Relaxed structures: TaWMo2S8

In TaWMo2S8, one S atom in 16 (next to 1 Mo and 2 W) was replaced by Cl or I. All runs used one cell of 24 atoms, in which the atoms and the lattice relaxed.

Cl substituting for S (next to 1 Mo and 2 W) in TaWMo2S8 (Pmm2), 1 in 16, relaxed in r2SCAN+rVV10:
24
Lattice="6.4315 0 0 -3.2158 -0.0007 -5.5733 0 12.1159 0.0015" pbc="T T T"
Mo 1.608 0.008 -4.605
S -1.608 4.503 -4.627
S 1.608 4.503 -4.627
S -1.608 7.599 -4.627
S 1.608 7.597 -4.628
Mo -1.608 12.105 -4.632
S -0.007 1.549 -3.707
S 3.223 1.549 -3.707
Mo 0 6.05 -3.714
Mo 3.216 6.05 -3.714
S 0.016 10.557 -3.696
S 3.2 10.557 -3.696
W 0.023 0 -1.876
W 3.193 0 -1.876
S 0.002 4.484 -1.879
S 3.214 4.484 -1.879
S 0 7.617 -1.879
S 3.216 7.617 -1.879
S 1.608 1.542 -0.926
Cl 4.824 1.621 -0.939
Ta 1.608 6.053 -0.937
Ta 4.824 6.051 -0.938
S 1.608 10.559 -0.948
S 4.824 10.613 -0.926

Cl substituting for S (next to 1 Mo and 2 W) in TaWMo2S8 (Pmm2), 1 in 16, relaxed in rVV10:
24
Lattice="6.5153 0 0 -3.2576 0.0003 -5.6458 0 12.1819 -0.0006" pbc="T T T"
Mo 1.629 0.005 -4.662
S -1.629 4.517 -4.689
S 1.629 4.517 -4.689
S -1.629 7.659 -4.688
S 1.629 7.656 -4.69
Mo -1.629 12.167 -4.693
S -0.007 1.569 -3.755
S 3.264 1.569 -3.755
Mo 0 6.086 -3.765
Mo 3.258 6.086 -3.765
S 0.016 10.596 -3.747
S 3.241 10.596 -3.747
S 0.002 4.5 -1.905
S 3.256 4.5 -1.905
S 0 7.674 -1.904
S 3.258 7.674 -1.904
W 0.024 12.178 -1.903
W 3.234 12.178 -1.903
Cl 4.886 1.651 -0.951
S 1.629 10.599 -0.962
S 1.629 1.561 -0.938
Ta 1.629 6.089 -0.948
Ta 4.886 6.087 -0.949
S 4.886 10.656 -0.939

I substituting for S (next to 1 Mo and 2 W) in TaWMo2S8 (Pmm2), 1 in 16, relaxed in r2SCAN+rVV10:
24
Lattice="6.467 0 0 -3.2335 -0.0023 -5.601 0 12.3273 0.0051" pbc="T T T"
Mo -1.617 12.252 -4.654
S -1.617 4.639 -4.647
S 1.617 4.652 -4.64
S -1.617 7.736 -4.645
S 1.617 7.73 -4.648
Mo 1.617 12.267 -4.615
S -0.005 1.473 -3.729
S 3.238 1.473 -3.729
Mo -0.005 6.19 -3.732
Mo 3.238 6.19 -3.732
S 0.006 10.7 -3.719
S 3.227 10.7 -3.719
S 0.007 4.634 -1.888
S 3.226 4.634 -1.888
S -0.001 7.751 -1.885
S 3.234 7.751 -1.885
W 0.032 12.258 -1.89
W 3.202 12.258 -1.89
S 1.617 1.465 -0.937
I 4.85 1.919 -0.932
Ta 1.617 6.198 -0.931
Ta 4.85 6.195 -0.937
S 1.617 10.704 -0.94
S 4.85 10.784 -0.93

I substituting for S (next to 1 Mo and 2 W) in TaWMo2S8 (Pmm2), 1 in 16, relaxed in rVV10:
24
Lattice="6.5511 0 0 -3.2756 -0.0011 -5.6745 0 12.4043 0.0026" pbc="T T T"
S -1.638 4.66 -4.711
S 1.638 4.676 -4.702
S -1.638 7.804 -4.707
S 1.638 7.798 -4.711
Mo -1.638 12.323 -4.717
Mo 1.638 12.337 -4.676
S -0.005 1.489 -3.778
S 3.281 1.489 -3.778
Mo -0.006 6.235 -3.784
Mo 3.281 6.235 -3.784
S 0.006 10.747 -3.772
S 3.27 10.747 -3.772
S 0.009 4.659 -1.915
S 3.267 4.659 -1.915
S -0.001 7.817 -1.911
S 3.276 7.817 -1.911
W 0.032 12.327 -1.918
W 3.243 12.327 -1.918
S 1.638 10.75 -0.954
S 1.638 1.48 -0.949
I 4.913 1.951 -0.942
Ta 1.638 6.243 -0.942
Ta 4.913 6.241 -0.949
S 4.913 10.833 -0.944
